Relaxed structures: MnIr2Co

Films of MnIr2Co with (100) faces were cut to different thicknesses. Each has the bulk's composition, and bare surfaces. The in-plane lattice was held at the bulk's, and all atoms relaxed.

The (100) surface of MnIr2Co (I-4m2), 3.6 Å film, spin-polarized, relaxed in PBEsol (GPAW):
8
Lattice="3.6508 0 0 0 7.465 0 0 0 14.8235" pbc="T T F"
Mn 1.825 3.587 6.145
Ir 0 1.71 6.628
Co 0 5.856 6.592
Ir 1.825 0.043 6.84
Ir 0 3.776 7.984
Co 1.825 2.124 8.231
Ir 1.825 5.443 8.196
Mn 0 7.32 8.679

The (100) surface of MnIr2Co (I-4m2), 5.5 Å film, spin-polarized, relaxed in PBEsol (GPAW) (doubtful):
12
Lattice="3.6508 0 0 0 7.465 0 0 0 16.6471" pbc="T T F"
Mn 1.825 3.692 6.448
Ir 1.825 0.001 6.567
Ir 0 1.819 6.572
Co 0 5.693 6.606
Co 1.825 1.862 8.324
Ir 0 3.733 8.324
Ir 1.825 5.592 8.324
Mn 0 7.461 8.324
Co 0 5.693 10.041
Ir 1.825 0.001 10.08
Ir 0 1.819 10.075
Mn 1.825 3.692 10.199

The (100) surface of MnIr2Co (I-4m2), 7.3 Å film, spin-polarized, relaxed in PBEsol (GPAW) (doubtful):
16
Lattice="3.6508 0 0 0 7.465 0 0 0 18.4706" pbc="T T F"
Mn 1.825 3.691 6.43
Ir 1.825 0.003 6.587
Ir 0 1.81 6.581
Co 0 5.71 6.626
Mn 0 0.007 8.331
Co 1.825 1.855 8.327
Ir 0 3.724 8.27
Ir 1.825 5.594 8.33
Ir 0 1.861 10.141
Mn 1.825 3.74 10.14
Co 0 5.588 10.144
Ir 1.825 7.457 10.2
Co 1.825 1.978 11.845
Ir 0 3.736 11.884
Ir 1.825 5.542 11.89
Mn 0 7.424 12.04
